Crystal record: K2SnH5F (I4mm)

K2SnH5F was built from Rb2SiH5F (I4mm) by replacing Si by Sn, then replacing Rb by K.

We optimised the atoms and lattice with plane-wave r2SCAN in VASP, keeping the symmetry. We then ran the hybrid HSE06 (VASP) on the result. For comparison we relaxed it with PBEsol (VASP).

Computing times, on virtual CPUs of a shared Intel Xeon server
Method | k-points | One run
r2SCAN (VASP) | 7×7×7 | not given
PBEsol (VASP) | 7×7×7 | not given
SCAN (GPAW) | 7×7×7 | 11 min on 2 CPUs
HSE06 (VASP) | 4×4×4 | not given
One run is the wall time to compute the 9-atom cell from scratch, at fixed geometry with those k-points, plus any analysis of its bands, orbitals and charges, which differs between methods.

Optical values are for the mean permittivity over polarisations, from direct transitions, broadened by 0.1 eV or more, and lack excitons, local fields and phonons. They have a k-mesh of their own (12×12×12), which can leave them a few per cent off. For HSE06 they come from the transitions of r2SCAN, all moved by the difference between the direct gaps, which can jump by a few tenths of an eV where that gap changes its k-point or its bands. The onset of absorption is not the band gap. In tests on known crystals, it was typically 23% too low in PBEsol and 8% too low in r2SCAN, but 9% too high with the hybrid HSE06. In tests on transparent crystals, the index at 589 nm was typically 11% too high in PBEsol and 6% too high in r2SCAN, and 3 or 4% off with the hybrid HSE06.

Property | Method and value
Band gap (eV) | r2SCAN gives 2.14, HSE06 gives 2.72, PBEsol gives 1.44
Formation energy (eV/atom) | r2SCAN gives −0.565, PBEsol gives −0.500
Volume per atom (Å³) | r2SCAN gives 15.53, PBEsol gives 15.15
Onset of strong absorption (10 per μm), in eV | r2SCAN gives 4.99, HSE06 gives 5.55, PBEsol gives 4.31
Reflectance at 589 nm (%) | r2SCAN gives 7.6, HSE06 gives 6.8, PBEsol gives 9.9
Refractive index at 589 nm | r2SCAN gives 1.76, HSE06 gives 1.71, PBEsol gives 1.92

In r2SCAN the gap is indirect; the valence edge is mainly H s and Sn d; the conduction edge is mainly Sn s. LDA in the program GPAW disagrees on the volume per atom, giving 13.74 Å³.

At 0 K, the machine-learned potential SevenNet-0 finds it unstable, with imaginary vibration at the zone centre (down to 203i cm⁻¹).

The crystal is tetragonal (I4mm). Its primitive cell in extended XYZ format, in Å:
9
Lattice="-2.8098 4.4254 -2.8098 2.8098 4.4254 2.8098 2.8098 -4.4254 -2.8098" pbc="T T T"
H 0 0.224 0
H 1.292 2.193 -1.292
H -1.292 2.193 -1.292
H 1.517 -2.232 -1.517
H 1.292 2.193 1.292
F 0 4.239 0
Sn 0 2.058 0
K 2.81 4.348 0
K 0 4.348 -2.81